Relaxed structures: ScInAlN3

Biaxial strain was applied to ScInAlN3 in the (001) plane. Positive strain is tensile. Indices refer to the conventional cell of the ordered crystal (Cm). The atoms and the rest of the lattice relaxed, so that the only stress is the imposed one.

ScInAlN3 (Cm), relaxed in PBEsol (VASP):
{"group": "Cm", "cell": {"a": 17.784, "b": 3.373, "c": 5.28, "beta": 90.19}, "sites": [["Al", "2a", 0.115, 0, 0.498], ["Al", "2a", 0.2204, 0, 0.9968], ["In", "2a", 0.0639, 0.5, 0.9952], ["In", "2a", 0.4482, 0, 0.496], ["N", "2a", 0.0668, 0.5, 0.4073], ["N", "2a", 0.1231, 0, 0.8538], ["N", "2a", 0.2125, 0, 0.357], ["N", "2a", 0.2688, 0.5, 0.8967], ["N", "2a", 0.3815, 0.5, 0.3897], ["N", "2a", 0.4462, 0, 0.9067], ["Sc", "2a", 0.2687, 0.5, 0.4887], ["Sc", "2a", 0.3849, 0.5, 0.9939]]}

ScInAlN3 (Cm), -1.2% biaxial strain in the (001) plane, relaxed in PBEsol (VASP):
{"group": "Cm", "cell": {"a": 17.571, "b": 3.333, "c": 5.351, "beta": 90.17}, "sites": [["Al", "2a", 0.1148, 0, 0.4986], ["Al", "2a", 0.2208, 0, 0.9974], ["In", "2a", 0.0641, 0.5, 0.9988], ["In", "2a", 0.4479, 0, 0.5013], ["N", "2a", 0.0665, 0.5, 0.4048], ["N", "2a", 0.1233, 0, 0.8501], ["N", "2a", 0.2125, 0, 0.353], ["N", "2a", 0.2691, 0.5, 0.8942], ["N", "2a", 0.3813, 0.5, 0.3871], ["N", "2a", 0.4463, 0, 0.9038], ["Sc", "2a", 0.2686, 0.5, 0.4922], ["Sc", "2a", 0.3849, 0.5, 0.9986]]}

ScInAlN3 (Cm), -2.4% biaxial strain in the (001) plane, relaxed in PBEsol (VASP):
{"group": "Cm", "cell": {"a": 17.357, "b": 3.292, "c": 5.416, "beta": 90.12}, "sites": [["Al", "2a", 0.1146, 0, 0.4988], ["Al", "2a", 0.2211, 0, 0.9977], ["In", "2a", 0.0643, 0.5, 0.0021], ["In", "2a", 0.4475, 0, 0.5064], ["N", "2a", 0.0663, 0.5, 0.4025], ["N", "2a", 0.1235, 0, 0.8465], ["N", "2a", 0.2125, 0, 0.3492], ["N", "2a", 0.2695, 0.5, 0.8921], ["N", "2a", 0.3811, 0.5, 0.3851], ["N", "2a", 0.4463, 0, 0.9014], ["Sc", "2a", 0.2684, 0.5, 0.4953], ["Sc", "2a", 0.3848, 0.5, 0.003]]}

ScInAlN3 (Cm), -3.6% biaxial strain in the (001) plane, relaxed in PBEsol (VASP):
{"group": "Cm", "cell": {"a": 17.144, "b": 3.252, "c": 5.478, "beta": 90.04}, "sites": [["Al", "2a", 0.1144, 0, 0.4988], ["Al", "2a", 0.2215, 0, 0.9977], ["In", "2a", 0.0646, 0.5, 0.005], ["In", "2a", 0.4471, 0, 0.5114], ["N", "2a", 0.0659, 0.5, 0.4002], ["N", "2a", 0.1237, 0, 0.8428], ["N", "2a", 0.2126, 0, 0.3454], ["N", "2a", 0.2699, 0.5, 0.8901], ["N", "2a", 0.3809, 0.5, 0.3836], ["N", "2a", 0.4464, 0, 0.8994], ["Sc", "2a", 0.2681, 0.5, 0.4982], ["Sc", "2a", 0.3848, 0.5, 0.0074]]}

ScInAlN3 (Cm), -3.6% biaxial strain in the (001) plane, other dimensions held, relaxed in PBEsol (VASP):
{"group": "Cm", "cell": {"a": 17.144, "b": 3.252, "c": 5.28, "beta": 90.19}, "sites": [["Al", "2a", 0.1142, 0, 0.4978], ["Al", "2a", 0.2216, 0, 0.9964], ["In", "2a", 0.0651, 0.5, 0.0016], ["In", "2a", 0.4476, 0, 0.5042], ["N", "2a", 0.0661, 0.5, 0.4046], ["N", "2a", 0.1239, 0, 0.8469], ["N", "2a", 0.2119, 0, 0.3489], ["N", "2a", 0.2694, 0.5, 0.8931], ["N", "2a", 0.3805, 0.5, 0.3875], ["N", "2a", 0.4471, 0, 0.9046], ["Sc", "2a", 0.2677, 0.5, 0.4942], ["Sc", "2a", 0.3848, 0.5, 0.0004]]}
